Relaxed structures: ZrCuSiAs

Biaxial strain was applied to ZrCuSiAs in the (001) plane. Positive strain is tensile. Indices refer to the conventional cell of the ordered crystal (P4/nmm). The atoms and the rest of the lattice relaxed, so that the only stress is the imposed one.

ZrCuSiAs (P4/nmm), relaxed in PBE (SIESTA):
{"group": "P4/nmm", "origin": 2, "cell": {"a": 3.685, "c": 9.747}, "sites": [["As", "2c", 0.25, 0.25, 0.3191], ["Cu", "2b", 0.25, 0.75, 0.5], ["Si", "2a", 0.25, 0.75, 0], ["Zr", "2c", 0.25, 0.25, 0.7794]]}

ZrCuSiAs (P4/nmm), -2% biaxial strain in the (001) plane, relaxed in r2SCAN (VASP):
{"group": "P4/nmm", "origin": 2, "cell": {"a": 3.578, "c": 9.901}, "sites": [["As", "2c", 0.25, 0.25, 0.324], ["Cu", "2b", 0.25, 0.75, 0.5], ["Si", "2a", 0.25, 0.75, 0], ["Zr", "2c", 0.25, 0.25, 0.7809]]}

ZrCuSiAs (P4/nmm), -2% biaxial strain in the (001) plane, relaxed in PBEsol (VASP):
{"group": "P4/nmm", "origin": 2, "cell": {"a": 3.567, "c": 9.708}, "sites": [["As", "2c", 0.25, 0.25, 0.3218], ["Cu", "2b", 0.25, 0.75, 0.5], ["Si", "2a", 0.25, 0.75, 0], ["Zr", "2c", 0.25, 0.25, 0.7782]]}

ZrCuSiAs (P4/nmm), -1% biaxial strain in the (001) plane, relaxed in r2SCAN (VASP):
{"group": "P4/nmm", "origin": 2, "cell": {"a": 3.614, "c": 9.808}, "sites": [["As", "2c", 0.25, 0.25, 0.324], ["Cu", "2b", 0.25, 0.75, 0.5], ["Si", "2a", 0.25, 0.75, 0], ["Zr", "2c", 0.25, 0.25, 0.7798]]}

ZrCuSiAs (P4/nmm), -1% biaxial strain in the (001) plane, relaxed in PBEsol (VASP):
{"group": "P4/nmm", "origin": 2, "cell": {"a": 3.603, "c": 9.608}, "sites": [["As", "2c", 0.25, 0.25, 0.3216], ["Cu", "2b", 0.25, 0.75, 0.5], ["Si", "2a", 0.25, 0.75, 0], ["Zr", "2c", 0.25, 0.25, 0.7769]]}

ZrCuSiAs (P4/nmm), +1% biaxial strain in the (001) plane, relaxed in r2SCAN (VASP):
{"group": "P4/nmm", "origin": 2, "cell": {"a": 3.687, "c": 9.625}, "sites": [["As", "2c", 0.25, 0.25, 0.3242], ["Cu", "2b", 0.25, 0.75, 0.5], ["Si", "2a", 0.25, 0.75, 0], ["Zr", "2c", 0.25, 0.25, 0.7777]]}

ZrCuSiAs (P4/nmm), +1% biaxial strain in the (001) plane, relaxed in PBEsol (VASP):
{"group": "P4/nmm", "origin": 2, "cell": {"a": 3.676, "c": 9.424}, "sites": [["As", "2c", 0.25, 0.25, 0.3215], ["Cu", "2b", 0.25, 0.75, 0.5], ["Si", "2a", 0.25, 0.75, 0], ["Zr", "2c", 0.25, 0.25, 0.7747]]}

ZrCuSiAs (P4/nmm), +2% biaxial strain in the (001) plane, relaxed in r2SCAN (VASP):
{"group": "P4/nmm", "origin": 2, "cell": {"a": 3.724, "c": 9.538}, "sites": [["As", "2c", 0.25, 0.25, 0.3244], ["Cu", "2b", 0.25, 0.75, 0.5], ["Si", "2a", 0.25, 0.75, 0], ["Zr", "2c", 0.25, 0.25, 0.7767]]}

ZrCuSiAs (P4/nmm), +2% biaxial strain in the (001) plane, relaxed in PBEsol (VASP):
{"group": "P4/nmm", "origin": 2, "cell": {"a": 3.712, "c": 9.335}, "sites": [["As", "2c", 0.25, 0.25, 0.3215], ["Cu", "2b", 0.25, 0.75, 0.5], ["Si", "2a", 0.25, 0.75, 0], ["Zr", "2c", 0.25, 0.25, 0.7736]]}

ZrCuSiAs (P4/nmm), +2% biaxial strain in the (001) plane, relaxed in PBE (SIESTA):
{"group": "P4/nmm", "origin": 2, "cell": {"a": 3.758, "c": 9.565}, "sites": [["As", "2c", 0.25, 0.25, 0.319], ["Cu", "2b", 0.25, 0.75, 0.5], ["Si", "2a", 0.25, 0.75, 0], ["Zr", "2c", 0.25, 0.25, 0.7774]]}

ZrCuSiAs (P4/nmm), +2% biaxial strain in the (001) plane, other dimensions held, relaxed in r2SCAN (VASP):
{"group": "P4/nmm", "origin": 2, "cell": {"a": 3.724, "c": 9.714}, "sites": [["As", "2c", 0.25, 0.25, 0.3248], ["Cu", "2b", 0.25, 0.75, 0.5], ["Si", "2a", 0.25, 0.75, 0], ["Zr", "2c", 0.25, 0.25, 0.7784]]}

ZrCuSiAs (P4/nmm), +2% biaxial strain in the (001) plane, other dimensions held, relaxed in PBEsol (VASP):
{"group": "P4/nmm", "origin": 2, "cell": {"a": 3.712, "c": 9.513}, "sites": [["As", "2c", 0.25, 0.25, 0.3223], ["Cu", "2b", 0.25, 0.75, 0.5], ["Si", "2a", 0.25, 0.75, 0], ["Zr", "2c", 0.25, 0.25, 0.7752]]}
